Relaxed structures: InGa3AlSb5

Films of InGa3AlSb5 with (010) faces were cut to different thicknesses. Each has the bulk's composition, and bare surfaces. Indices refer to the conventional cell of the ordered crystal (Cm). The in-plane lattice was held at the bulk's, and all atoms relaxed.

InGa3AlSb5 (Cm), relaxed in HSE06:
{"group": "Cm", "cell": {"a": 22.872, "b": 4.403, "c": 6.226, "beta": 105.79}, "sites": [["Al", "2a", 0.0024, 0, 0.0018], ["Ga", "2a", 0.0979, 0.5, 0.5966], ["Ga", "2a", 0.1974, 0, 0.1976], ["Ga", "2a", 0.4025, 0, 0.4035], ["In", "2a", 0.2998, 0.5, 0.7998], ["Sb", "2a", 0.1003, 0, 0.8442], ["Sb", "2a", 0.1945, 0.5, 0.4371], ["Sb", "2a", 0.3, 0, 0.0754], ["Sb", "2a", 0.4052, 0.5, 0.6484], ["Sb", "2a", 0.5, 0, 0.2456]]}

The (010) surface of InGa3AlSb5 (Cm), 4.4 Å film, relaxed in HSE06:
20
Lattice="22.0094 0.0001 0 -0.0012 6.2262 0 0 0 15.1939" pbc="T T F"
Sb 13.079 1.748 6.099
Sb 17.74 1.75 6.097
Sb 0.058 1.764 6.29
Sb 8.739 1.754 6.298
Sb 4.4 1.952 6.265
In 15.41 2.891 7.188
Al 10.959 2.839 7.262
Ga 19.855 2.847 7.25
Ga 2.19 2.898 7.385
Ga 6.607 2.903 7.381
Ga 13.194 6.011 7.808
Ga 17.612 6.016 7.813
Ga 8.85 5.96 7.944
Al 21.963 5.952 7.932
In 4.405 6.004 8.006
Sb 11.063 4.878 8.904
Sb 19.743 4.868 8.896
Sb 15.404 5.065 8.929
Sb 2.073 4.861 9.095
Sb 6.735 4.863 9.097

The (010) surface of InGa3AlSb5 (Cm), 4.4 Å film, relaxed in PBEsol:
20
Lattice="21.9154 0 0 -0.0012 6.1979 0 0 0 15.1939" pbc="T T F"
Sb 13.026 1.746 6.104
Sb 17.667 1.748 6.104
Sb 8.696 1.748 6.293
Sb 0.059 1.772 6.277
Sb 4.38 1.956 6.253
In 15.347 2.87 7.221
Al 10.909 2.815 7.289
Ga 19.774 2.825 7.267
Ga 2.182 2.88 7.392
Ga 6.575 2.882 7.389
Ga 13.139 5.979 7.802
Ga 17.532 5.981 7.805
Ga 8.816 5.924 7.927
Al 21.866 5.914 7.905
In 4.389 5.969 7.973
Sb 19.653 4.847 8.901
Sb 11.017 4.871 8.917
Sb 15.337 5.055 8.941
Sb 2.068 4.845 9.09
Sb 6.708 4.847 9.09

The (010) surface of InGa3AlSb5 (Cm), 4.4 Å film, relaxed in r2SCAN:
20
Lattice="22.0072 -0.0007 0 -0.0014 6.226 0 0 0 15.1939" pbc="T T F"
Sb 13.079 1.746 6.105
Sb 17.743 1.748 6.104
Sb 0.061 1.769 6.296
Sb 8.731 1.75 6.307
Sb 4.398 1.963 6.261
In 15.412 2.89 7.2
Al 10.955 2.835 7.264
Ga 19.855 2.842 7.252
Ga 2.191 2.898 7.386
Ga 6.603 2.901 7.382
Ga 13.194 6.011 7.808
Ga 17.606 6.014 7.812
Al 21.958 5.948 7.93
Ga 8.851 5.955 7.942
In 4.407 6.004 7.993
Sb 11.063 4.882 8.897
Sb 19.734 4.863 8.887
Sb 15.401 5.076 8.933
Sb 2.075 4.86 9.089
Sb 6.738 4.862 9.09

The (010) surface of InGa3AlSb5 (Cm), 6.6 Å film, relaxed in HSE06:
30
Lattice="22.0094 0.0001 0 -0.0012 6.2262 0 0 0 17.3877" pbc="T T F"
Sb 4.402 1.685 6.133
Sb 13.065 1.447 6.243
Sb 17.752 1.457 6.249
Sb 0.041 1.524 6.288
Sb 8.755 1.495 6.285
Ga 2.206 2.895 6.947
Ga 6.603 2.894 6.936
In 15.404 2.893 6.855
Al 10.934 2.837 6.965
Ga 19.873 2.854 6.965
Ga 8.846 0.269 8.694
Ga 13.142 0.308 8.694
Ga 17.66 0.303 8.694
Al 21.973 0.279 8.694
In 4.411 0.362 8.694
Sb 2.123 4.89 8.694
Sb 6.689 4.879 8.694
Sb 11.004 4.867 8.694
Sb 19.805 4.879 8.694
Sb 15.398 5.046 8.694
Al 10.934 2.837 10.423
Ga 2.206 2.895 10.441
Ga 19.873 2.854 10.423
Ga 6.603 2.894 10.452
In 15.404 2.893 10.532
Sb 13.065 1.447 11.145
Sb 0.041 1.524 11.1
Sb 8.755 1.495 11.103
Sb 17.752 1.457 11.139
Sb 4.402 1.685 11.255

The (010) surface of InGa3AlSb5 (Cm), 6.6 Å film, relaxed in PBEsol:
30
Lattice="21.9154 0 0 -0.0012 6.1979 0 0 0 17.3877" pbc="T T F"
Sb 4.381 1.694 6.121
Sb 13.011 1.412 6.241
Sb 17.683 1.431 6.249
Sb 0.051 1.517 6.289
Sb 8.694 1.469 6.292
In 15.34 2.865 6.882
Al 10.881 2.795 6.992
Ga 19.792 2.823 6.993
Ga 2.203 2.879 6.986
Ga 6.564 2.879 6.974
Ga 8.824 0.294 8.694
Ga 13.08 0.326 8.694
Ga 17.595 0.324 8.694
Al 21.87 0.314 8.694
In 4.394 0.427 8.694
Sb 10.958 4.846 8.694
Sb 2.119 4.894 8.694
Sb 6.662 4.882 8.694
Sb 19.722 4.856 8.694
Sb 15.334 5.036 8.694
Al 10.881 2.795 10.395
Ga 19.792 2.823 10.395
Ga 2.203 2.879 10.402
Ga 6.564 2.879 10.414
In 15.34 2.865 10.505
Sb 13.011 1.412 11.147
Sb 17.683 1.431 11.139
Sb 0.051 1.517 11.099
Sb 8.694 1.469 11.096
Sb 4.381 1.694 11.267

The (010) surface of InGa3AlSb5 (Cm), 6.6 Å film, relaxed in r2SCAN:
30
Lattice="22.0072 -0.0007 0 -0.0014 6.226 0 0 0 17.3877" pbc="T T F"
Sb 4.399 1.696 6.127
Sb 13.062 1.44 6.242
Sb 17.758 1.452 6.249
Sb 0.045 1.532 6.288
Sb 8.745 1.49 6.289
Ga 6.599 2.891 6.939
In 15.405 2.891 6.856
Al 10.929 2.835 6.958
Ga 19.873 2.849 6.968
Ga 2.207 2.896 6.951
Ga 8.844 0.266 8.694
Ga 13.141 0.31 8.694
Ga 17.661 0.305 8.694
Al 21.969 0.28 8.694
In 4.413 0.376 8.694
Sb 2.126 4.89 8.694
Sb 6.689 4.874 8.694
Sb 11.003 4.864 8.694
Sb 19.8 4.872 8.694
Sb 15.397 5.051 8.694
Al 10.929 2.835 10.43
Ga 19.873 2.849 10.42
Ga 2.207 2.896 10.437
Ga 6.599 2.891 10.449
In 15.405 2.891 10.532
Sb 13.062 1.44 11.146
Sb 0.045 1.532 11.099
Sb 8.745 1.49 11.099
Sb 17.758 1.452 11.139
Sb 4.399 1.696 11.261

The (010) surface of InGa3AlSb5 (Cm), 8.8 Å film, relaxed in HSE06:
40
Lattice="22.0094 0.0001 0 -0.0012 6.2262 0 0 0 19.5816" pbc="T T F"
Sb 4.405 1.7 6.132
Sb 13.048 1.461 6.163
Sb 17.768 1.466 6.164
Sb 0.048 1.516 6.267
Sb 8.747 1.488 6.289
In 15.406 2.807 6.916
Ga 19.876 2.792 7.043
Ga 2.204 2.82 7.076
Ga 6.603 2.825 7.077
Al 10.933 2.776 7.059
Ga 13.152 0.186 8.509
Ga 17.657 0.178 8.505
Ga 8.84 0.149 8.605
In 4.406 0.211 8.564
Al 21.975 0.162 8.581
Sb 19.802 4.803 8.748
Sb 15.401 4.976 8.679
Sb 2.108 4.791 8.819
Sb 6.696 4.789 8.829
Sb 11.01 4.803 8.76
Sb 0.006 1.69 10.821
Sb 8.798 1.69 10.834
Sb 13.114 1.678 10.763
Sb 17.701 1.676 10.753
Sb 4.397 1.863 10.902
Al 10.97 3.275 11.001
In 15.41 3.324 11.018
Ga 19.844 3.262 10.976
Ga 2.146 3.299 11.073
Ga 6.652 3.291 11.077
Ga 8.871 5.905 12.539
Ga 13.208 5.933 12.506
Ga 17.607 5.938 12.505
Al 21.937 5.889 12.523
In 4.4 5.92 12.666
Sb 11.052 4.629 13.315
Sb 19.751 4.601 13.293
Sb 2.042 4.574 13.419
Sb 6.763 4.579 13.418
Sb 15.409 4.813 13.45

The (010) surface of InGa3AlSb5 (Cm), 8.8 Å film, relaxed in PBEsol:
40
Lattice="21.9154 0 0 -0.0012 6.1979 0 0 0 19.5816" pbc="T T F"
Sb 4.386 1.694 6.126
Sb 12.993 1.444 6.174
Sb 17.696 1.453 6.179
Sb 0.047 1.515 6.261
Sb 8.703 1.467 6.297
In 15.34 2.779 6.962
Al 10.883 2.745 7.1
Ga 2.199 2.794 7.096
Ga 6.571 2.797 7.101
Ga 19.792 2.77 7.072
Ga 13.098 0.2 8.521
Ga 17.581 0.186 8.516
In 4.39 0.222 8.559
Ga 8.805 0.154 8.612
Al 21.877 0.176 8.575
Sb 15.334 4.966 8.696
Sb 2.099 4.775 8.816
Sb 6.672 4.77 8.83
Sb 10.969 4.793 8.775
Sb 19.712 4.785 8.758
Sb 0.012 1.694 10.807
Sb 8.755 1.686 10.823
Sb 13.057 1.676 10.766
Sb 17.63 1.671 10.752
Sb 4.377 1.867 10.886
Al 10.918 3.275 11.007
In 15.347 3.321 11.023
Ga 19.763 3.253 10.97
Ga 2.139 3.299 11.061
Ga 6.622 3.285 11.066
Al 21.84 5.844 12.482
Ga 8.834 5.869 12.51
Ga 13.156 5.892 12.486
Ga 17.528 5.896 12.481
In 4.382 5.878 12.62
Sb 11.004 4.614 13.321
Sb 19.66 4.566 13.284
Sb 2.035 4.543 13.408
Sb 6.738 4.552 13.403
Sb 15.343 4.793 13.456

The (010) surface of InGa3AlSb5 (Cm), 8.8 Å film, relaxed in r2SCAN:
40
Lattice="22.0072 -0.0007 0 -0.0014 6.226 0 0 0 19.5816" pbc="T T F"
Sb 4.404 1.707 6.128
Sb 13.046 1.453 6.167
Sb 17.773 1.458 6.17
Sb 0.05 1.522 6.27
Sb 8.738 1.481 6.297
In 15.406 2.804 6.916
Al 10.928 2.777 7.046
Ga 19.875 2.789 7.04
Ga 2.206 2.82 7.072
Ga 6.599 2.823 7.075
Ga 13.15 0.19 8.518
Ga 17.655 0.179 8.514
Ga 8.84 0.148 8.615
In 4.408 0.218 8.566
Al 21.971 0.162 8.584
Sb 19.795 4.799 8.74
Sb 15.398 4.982 8.674
Sb 2.109 4.79 8.809
Sb 6.699 4.786 8.821
Sb 11.011 4.803 8.752
Sb 0.008 1.69 10.83
Sb 8.792 1.686 10.841
Sb 13.113 1.676 10.772
Sb 17.703 1.673 10.76
Sb 4.395 1.869 10.907
Al 10.966 3.275 10.997
In 15.411 3.33 11.016
Ga 19.843 3.26 10.967
Ga 2.146 3.303 11.064
Ga 6.651 3.292 11.068
Ga 8.871 5.903 12.542
Ga 13.209 5.932 12.509
Ga 17.602 5.936 12.507
Al 21.931 5.89 12.536
In 4.402 5.917 12.666
Sb 11.053 4.635 13.312
Sb 19.741 4.594 13.285
Sb 2.041 4.566 13.415
Sb 6.769 4.572 13.412
Sb 15.407 4.82 13.454
